Relaxed structures: MgThI6

In MgThI6, a fraction x of the I atoms was replaced by Br. Every composition used one cell of 8 atoms with 6 of these sites, and the atoms and the lattice relaxed.

MgThI6 (P-31m), relaxed in rVV10 (our DFT code):
{"group": "P-31m", "cell": {"a": 7.279, "c": 7.351}, "sites": [["I", "6k", 0, 0.3323, 0.2362], ["Mg", "1a", 0, 0, 0], ["Th", "1b", 0, 0, 0.5]]}

MgThI6 (P-31m), relaxed in LDA (VASP):
{"group": "P-31m", "cell": {"a": 7.119, "c": 7.162}, "sites": [["I", "6k", 0, 0.3323, 0.2344], ["Mg", "1a", 0, 0, 0], ["Th", "1b", 0, 0, 0.5]]}

MgThI6 (P-31m), relaxed in BEEF-vdW (VASP):
{"group": "P-31m", "cell": {"a": 7.78, "c": 7.448}, "sites": [["I", "6k", 0, 0.3092, 0.2386], ["Mg", "1a", 0, 0, 0], ["Th", "1b", 0, 0, 0.5]]}

MgThI6 (P-31m), relaxed in HSE06+D3(BJ) (our DFT code):
{"group": "P-31m", "cell": {"a": 7.148, "c": 7.205}, "sites": [["I", "6k", 0, 0.3319, 0.2353], ["Mg", "1a", 0, 0, 0], ["Th", "1b", 0, 0, 0.5]]}

MgThI4Br2 (C2/m), relaxed in rVV10 (our DFT code):
{"group": "C2/m", "cell": {"a": 6.925, "b": 12.666, "c": 7.241, "beta": 93.99}, "sites": [["Br", "4i", 0.1913, 0.5, 0.2134], ["I", "8j", 0.1873, 0.1633, 0.2475], ["Mg", "2a", 0, 0, 0], ["Th", "2c", 0, 0, 0.5]]}

MgThI4Br2 (C2/m), relaxed in HSE06+D3(BJ) (our DFT code):
{"group": "C2/m", "cell": {"a": 6.818, "b": 12.463, "c": 7.113, "beta": 94.0}, "sites": [["Br", "4i", 0.192, 0.5, 0.2133], ["I", "8j", 0.1864, 0.1628, 0.2462], ["Mg", "2a", 0, 0, 0], ["Th", "2c", 0, 0, 0.5]]}

MgThI2Br4 (C2/m), relaxed in rVV10 (our DFT code):
{"group": "C2/m", "cell": {"a": 7.082, "b": 11.711, "c": 7.14, "beta": 91.5}, "sites": [["Br", "8j", 0.1455, 0.1622, 0.7701], ["I", "4i", 0.1536, 0.5, 0.7566], ["Mg", "2a", 0, 0, 0], ["Th", "2c", 0, 0, 0.5]]}

MgThI2Br4 (C2/m), relaxed in LDA (VASP):
{"group": "C2/m", "cell": {"a": 6.919, "b": 11.475, "c": 6.963, "beta": 91.8}, "sites": [["Br", "8j", 0.146, 0.1618, 0.7726], ["I", "4i", 0.1531, 0.5, 0.7569], ["Mg", "2a", 0, 0, 0], ["Th", "2c", 0, 0, 0.5]]}

MgThI2Br4 (C2/m), relaxed in BEEF-vdW (VASP):
{"group": "C2/m", "cell": {"a": 7.584, "b": 12.39, "c": 7.21, "beta": 91.11}, "sites": [["Br", "8j", 0.1361, 0.1523, 0.7666], ["I", "4i", 0.1775, 0.5, 0.7562], ["Mg", "2a", 0, 0, 0], ["Th", "2c", 0, 0, 0.5]]}

MgThI2Br4 (C2/m), relaxed in HSE06+D3(BJ) (our DFT code):
{"group": "C2/m", "cell": {"a": 6.992, "b": 11.56, "c": 7.023, "beta": 91.5}, "sites": [["Br", "8j", 0.145, 0.1613, 0.7704], ["I", "4i", 0.1558, 0.5, 0.758], ["Mg", "2a", 0, 0, 0], ["Th", "2c", 0, 0, 0.5]]}

MgThIBr5 (Cm), relaxed in rVV10 (our DFT code):
{"group": "Cm", "cell": {"a": 6.899, "b": 11.641, "c": 7.085, "beta": 91.71}, "sites": [["Br", "2a", 0.3247, 0, 0.2378], ["Br", "4b", 0.1541, 0.1635, 0.7737], ["Br", "4b", 0.3498, 0.3372, 0.2319], ["I", "2a", 0.1523, 0.5, 0.7509], ["Mg", "2a", 0.0035, 0, 0.0016], ["Th", "2a", 0.0116, 0, 0.4986]]}

MgThIBr5 (Cm), relaxed in HSE06+D3(BJ) (our DFT code):
{"group": "Cm", "cell": {"a": 6.819, "b": 11.505, "c": 6.973, "beta": 91.53}, "sites": [["Br", "2a", 0.3224, 0, 0.2348], ["Br", "4b", 0.1532, 0.1625, 0.7742], ["Br", "4b", 0.3504, 0.3385, 0.2326], ["I", "2a", 0.1552, 0.5, 0.7516], ["Mg", "2a", 0.0017, 0, 0.0015], ["Th", "2a", 0.0135, 0, 0.4985]]}

MgThBr6 (P-31m), relaxed in rVV10 (our DFT code):
{"group": "P-31m", "cell": {"a": 6.679, "c": 7.032}, "sites": [["Br", "6k", 0, 0.3266, 0.2333], ["Mg", "1a", 0, 0, 0], ["Th", "1b", 0, 0, 0.5]]}

MgThBr6 (P-31m), relaxed in BEEF-vdW (VASP):
{"group": "P-31m", "cell": {"a": 7.086, "c": 7.098}, "sites": [["Br", "6k", 0, 0.3065, 0.2358], ["Mg", "1a", 0, 0, 0], ["Th", "1b", 0, 0, 0.5]]}

MgThBr6 (P-31m), relaxed in HSE06+D3(BJ) (our DFT code):
{"group": "P-31m", "cell": {"a": 6.614, "c": 6.927}, "sites": [["Br", "6k", 0, 0.3238, 0.2327], ["Mg", "1a", 0, 0, 0], ["Th", "1b", 0, 0, 0.5]]}
